Crystal record: HfGeN2O (I4mm)

HfGeN2O was built from HfZrN2O (Cm) by replacing Zr by Ge.

Method
Structure relaxed by r2SCAN in the program VASP. Also run on that structure: the hybrid HSE06 (VASP). Relaxed separately: PBEsol (Quantum ESPRESSO) and the machine-learned potential MACE-MPA-0.

Computing times, on virtual CPUs of a shared Intel Xeon server
Method | k-points | One run
r2SCAN (VASP) | 9×9×9 | not given
PBEsol (Quantum ESPRESSO) | 9×9×9 | 2.7 min on 1 CPU
LAK (VASP) | 9×9×9 | not given
MS0 (VASP) | 9×9×9 | not given
HSE06 (VASP) | 5×5×5 | not given
MACE-MPA-0 | n/a | under 1 s on 1 CPU
One run is the wall time to compute the 5-atom cell from scratch, at fixed geometry with those k-points, plus any analysis of its bands, orbitals and charges, which differs between methods.

A machine-learned potential finds that this structure, once disturbed, distorts and gains at least 89 meV per atom.

Structure
The crystal is tetragonal (I4mm). Its primitive cell in extended XYZ format, in Å:
5
Lattice="2.6966 -2.6982 -0.0917 2.6966 2.6982 -0.0917 -2.5197 0 5.2928" pbc="T T T"
N 1.353 -1.349 0.792
N 1.353 1.349 0.792
O 2.782 0 3.133
Ge 2.723 0 1.386
Hf 2.848 0 5.064

Hf has 4 N at 2.10 and 1 O at 1.93 Å; Ge has 4 N at 2.01 and 1 O at 1.75 Å.

Stability
At 0 K, PBEsol finds no imaginary vibration at the zone centre, though MACE-MPA-0 finds it unstable, with imaginary vibration in a supercell of 40 atoms (down to 218i cm⁻¹).

Properties
Property | Method and value
Band gap (eV) | r2SCAN gives 0.44, HSE06 gives 1.10, PBEsol gives 0.11
Formation energy (eV/atom) | r2SCAN gives −1.351, PBEsol gives −1.241, MACE-MPA-0 gives −1.236
Volume per atom (Å³) | r2SCAN gives 15.15, PBEsol gives 15.20, MACE-MPA-0 gives 15.53
Bulk modulus (GPa) | PBEsol gives 149, MACE-MPA-0 gives 136
Harmonic-mean electron mass (m_e) | r2SCAN gives 0.199
Harmonic-mean hole mass (m_e) | r2SCAN gives 0.63

In r2SCAN the gap is indirect; the valence edge is mainly N p; the conduction edge is mainly Ge s and N s.